Hf4Zr3Al (P-6m2)

Hf4Zr3Al was modelled from HfZr (P-6m2) by replacing 25% of the Zr by Al in an ordered pattern.

The geometry is from PBEsol (VASP, 450 eV cutoff) under symmetry constraints. Values from the machine-learned potential SevenNet-0 follow a separate relaxation.

Computing times, on virtual CPUs of a shared server
Method | k-points | Work | Runs | Total CPU time
PBEsol (VASP) | 7×7×7 | 5 cells of 8 atoms, relaxed | 29 | 60 min
SevenNet-0 | n/a | 5 cells of 8 atoms, relaxed, some with phonons and elastic constants | 74 | 0.4 min
This crystal was computed as one of a series. A total includes any relaxation, mostly from another method's geometry, and further runs for band edges, spin states, other properties or references, whose cells and meshes can differ.

The density of states is a broadened average over interpolated bands, and can be 20% or more from the value at the Fermi level itself.

Method | Formation energy (eV/atom) | Volume per atom (Å³) | Bulk modulus (GPa) | Density of states within 0.4 eV of E_F (states/eV per atom)
PBEsol | −0.086 | 21.09 | n/a | 0.91
SevenNet-0 | −0.114 | 21.97 | 99 | n/a

It has no band gap in PBEsol, and the states at the Fermi level are mainly Hf d and Zr d.

At 0 K, SevenNet-0 finds no imaginary vibration in a supercell of 64 atoms. Its PBEsol energy of mixing from HfZr and HfAl in the P-6m2 structure is −34 meV/atom.

{"space_group": "P-6m2 (No. 187)", "abc_angstrom": [6.244, 6.244, 4.998], "angles": [90, 90, 120], "sites": [["Al", "1e", 0.6667, 0.3333, 0], ["Zr", "3j", 0.1683, 0.3367, 0], ["Hf", "3k", 0.3424, 0.1712, 0.5], ["Hf", "1d", 0.3333, 0.6667, 0.5]]}